Relaxed structures: Y2O3

One point defect at a time was put into Y2O3: O vacancy; Y vacancy (site 1 of 2); Y vacancy (site 2 of 2). The perfect cell has 40 atoms. Its lattice was held, and the atoms relaxed.

A neutral O vacancy in Y2O3 (Ia-3), 40-atom cell, relaxed in PBE:
39
Lattice="-5.329 5.329 5.329 5.329 -5.329 5.329 5.329 5.329 -5.329" pbc="T T T"
Y 2.974 5.36 -2.687
O 6.4 1.483 -1.417
O 3.833 6.673 -1.052
O 1.474 1.374 -1.035
Y 7.981 2.337 -0.019
Y 2.615 2.955 0.042
Y 0.008 5.334 -0.007
O 1.513 6.706 1.038
O 3.803 1.373 1.071
O -1.067 1.513 1.375
O 1.029 3.839 1.398
O 1.389 -1.064 1.487
O 6.694 1.062 1.48
O 3.945 4.273 1.451
O -1.369 6.373 1.484
Y 5.322 2.676 2.305
Y 0.019 7.969 2.309
Y 2.998 -0.01 2.675
Y 2.323 5.322 2.658
Y 5.333 -2.658 3.013
Y 0 2.656 3.013
O 6.737 -1.053 3.837
O 1.395 1.066 3.846
O -1.386 4.262 3.828
O 3.948 6.374 3.819
O 4.286 1.509 3.943
O 6.374 3.828 3.944
O 3.843 -1.384 4.276
O 1.503 3.951 4.287
Y 2.679 2.331 5.334
Y -2.665 3.008 5.327
Y -0.02 5.347 5.309
Y 5.318 5.323 5.333
Y 0.031 0.036 5.366
O 1.519 -1.363 6.398
O 3.834 3.947 6.429
O 1.065 1.512 6.721
O -1.045 3.827 6.707
Y 2.337 0.014 8.01

A neutral Y vacancy (site 1 of 2) in Y2O3 (Ia-3), 40-atom cell, spin-polarized, relaxed in PBE:
{"group": "C2", "cell": {"a": 15.073, "b": 10.658, "c": 10.658, "beta": 135.0}, "sites": [["O", "4c", 0.0967, 0.1315, 0.4871], ["O", "4c", 0.0968, 0.3693, 0.2053], ["O", "4c", 0.098, 0.632, 0.7059], ["O", "4c", 0.1078, 0.8789, 0.9893], ["O", "4c", 0.1293, 0.3587, 0.7796], ["O", "4c", 0.1296, 0.1434, 0.9782], ["O", "4c", 0.13, 0.8611, 0.4791], ["O", "4c", 0.1394, 0.0989, 0.2589], ["O", "4c", 0.1396, 0.4011, 0.52], ["O", "4c", 0.1404, 0.9028, 0.7586], ["O", "4c", 0.1421, 0.6258, 0.3146], ["O", "4c", 0.16, 0.5854, 0.0272], ["Y", "2a", 0, 0.2178, 0], ["Y", "2b", 0, 0.2832, 0.5], ["Y", "2b", 0, 0.7833, 0.5], ["Y", "4c", 0.0006, 0.501, 0.753], ["Y", "4c", 0.0012, 0.0013, 0.2509], ["Y", "4c", 0.2171, 0.2514, 0.4664], ["Y", "4c", 0.2174, 0.7515, 0.9692], ["Y", "4c", 0.2468, 0.5033, 0.2841], ["Y", "4c", 0.2482, 0.5017, 0.7784]]}

A neutral Y vacancy (site 2 of 2) in Y2O3 (Ia-3), 40-atom cell, spin-polarized, relaxed in PBE:
{"group": "R-3", "cell": {"a": 15.073, "c": 9.23}, "sites": [["O", "18f", 0.0023, 0.2736, 0.7664], ["O", "18f", 0.0057, 0.5235, 0.2577], ["O", "18f", 0.0656, 0.903, 0.8899], ["O", "18f", 0.0817, 0.1805, 0.3779], ["Y", "9d", 0, 0.5, 0.5], ["Y", "18f", 0.0077, 0.2378, 0.5238], ["Y", "18f", 0.0725, 0.8949, 0.1441]]}
